Computed properties of Cd3Mn3S2Se4 (P-3m1)

This crystal was modelled from Pb3Sn3S2Se4 (P-3m1; itself made from PbSe by substitution) by replacing Pb by Cd, then replacing Sn by Mn.

The geometry is from PBEsol (our DFT code, 420 eV cutoff) under symmetry constraints. Single-point runs followed with TM (VASP). Values from the machine-learned potential PET-OMat-S follow a separate relaxation.

Computing times, on virtual CPUs of a shared AMD EPYC server
Method | k-points | One run
PBEsol (our DFT code) | 9×9×2 | 2.4 min on 1 CPU
TM (VASP) | 9×9×2 | not given
r2SCAN (our DFT code) | 9×9×2 | 1.7 min on 1 CPU
HSE06 (our DFT code) | 9×9×2 | 90 s on 16 CPUs
PET-OMat-S | n/a | under 1 s on 1 CPU
PBEsol+DMFT (w2dynamics) | 10×10×2 | not given
One run is the wall time to compute the 12-atom cell from scratch, at fixed geometry with those k-points, plus any analysis of its bands, orbitals and charges, which differs between methods. DMFT's k-points and times are for primitive cells, which can have fewer atoms, and one run covers its bands and all the iterations of its loop.

The formation energy's elemental references include antiferromagnetic fcc Mn and the S8 molecule. TM is Tao and Mo's meta-GGA, which comes from an expansion of the density matrix. Bulk Cd3Mn3S2Se4 was computed with parallel spins. At its relaxed geometry under PBEsol, the lower of two antiparallel starts ends about 65 meV per magnetic atom lower, so the moment, gap and stability given are not the ground state's.

The crystal is trigonal (P-3m1). Its primitive cell in POSCAR format:
Cd3Mn3S2Se4
1.0
3.2837 0 -1.8959
-3.2837 0 -1.8959
0 18.75 0
S Se Mn Cd
2 4 3 3
Direct
0.3333 0.6667 0.9156
0.6667 0.3333 0.0844
0 0 0.7375
0.6667 0.3333 0.5788
0.3333 0.6667 0.4212
0 0 0.2625
0.3333 0.6667 0.6604
0 0 0.5
0.6667 0.3333 0.3396
0 0 0
0.6667 0.3333 0.8343
0.3333 0.6667 0.1657

Property | PBEsol | PET-OMat-S | TM
Formation energy (eV/atom) | −0.387 | −0.435 | n/a
Spin moment per atom (μB) | 1.14 | n/a | 1.18
Volume per atom (Å³) | 19.45 | 21.02 | n/a
Bulk modulus (GPa) | 61 | 61 | n/a

It has no band gap in PBEsol, and the states at the Fermi level are mainly Mn d and Se p. The hybrid HSE06 in our DFT code disagrees on the formation energy, giving −0.816 eV/atom. r2SCAN in our DFT code disagrees on the formation energy, giving −0.795 eV/atom. Dynamical mean-field theory (PBEsol+DMFT in w2dynamics; U = 6 eV and J = 0.76 eV on Mn d; a static U of 3 eV on S p and 3 eV on Se p) describes the paramagnet at 600 K. Such results depend on U and J, and a gap is typically 0.6 eV off. The paramagnet is an insulator, whose states are 27% Mn d just below the gap and 72% just above. It has a gap of about 0.3 eV and unscreened d moments of up to 4.4 μB.

At 0 K, PBEsol finds no imaginary vibration at the zone centre.